Relaxed structures: BaEu2Cu6Al3

Biaxial strain was applied to BaEu2Cu6Al3 in the (010) plane. Positive strain is tensile. Indices refer to the conventional cell of the ordered crystal (C2/m). On the hexagonal axes of the simpler crystal in which Eu and Ba aren't told apart, (010) is of the type {11-20}. The atoms and the rest of the lattice relaxed, so that the only stress is the imposed one.

BaEu2Cu6Al3 (C2/m), +1.2% biaxial strain in the (010) plane, spin-polarized, relaxed in PBEsol:
{"group": "C2/m", "cell": {"a": 7.456, "b": 12.686, "c": 5.782, "beta": 115.58}, "sites": [["Al", "2c", 0, 0, 0.5], ["Al", "4h", 0, 0.3333, 0.5], ["Ba", "2b", 0, 0.5, 0], ["Cu", "4i", 0.1961, 0.5, 0.58], ["Cu", "8j", 0.1866, 0.1675, 0.5612], ["Eu", "4g", 0, 0.166, 0]]}

BaEu2Cu6Al3 (C2/m), +2.4% biaxial strain in the (010) plane, spin-polarized, relaxed in PBEsol:
{"group": "C2/m", "cell": {"a": 7.545, "b": 12.607, "c": 5.851, "beta": 115.58}, "sites": [["Al", "2c", 0, 0, 0.5], ["Al", "4h", 0, 0.3335, 0.5], ["Ba", "2b", 0, 0.5, 0], ["Cu", "4i", 0.1962, 0.5, 0.5786], ["Cu", "8j", 0.1861, 0.1675, 0.5587], ["Eu", "4g", 0, 0.1659, 0]]}

BaEu2Cu6Al3 (C2/m), +3.6% biaxial strain in the (010) plane, spin-polarized, relaxed in PBEsol:
{"group": "C2/m", "cell": {"a": 7.633, "b": 12.513, "c": 5.919, "beta": 115.58}, "sites": [["Al", "2c", 0, 0, 0.5], ["Al", "4h", 0, 0.3337, 0.5], ["Ba", "2b", 0, 0.5, 0], ["Cu", "4i", 0.1969, 0.5, 0.578], ["Cu", "8j", 0.1858, 0.1675, 0.5569], ["Eu", "4g", 0, 0.1657, 0]]}

BaEu2Cu6Al3 (C2/m), +3.6% biaxial strain in the (010) plane, other dimensions held, spin-polarized, relaxed in PBEsol:
{"group": "C2/m", "cell": {"a": 7.633, "b": 12.753, "c": 5.919, "beta": 115.58}, "sites": [["Al", "2c", 0, 0, 0.5], ["Al", "4h", 0, 0.3334, 0.5], ["Ba", "2b", 0, 0.5, 0], ["Cu", "4i", 0.1946, 0.5, 0.574], ["Cu", "8j", 0.1845, 0.1675, 0.554], ["Eu", "4g", 0, 0.1654, 0]]}
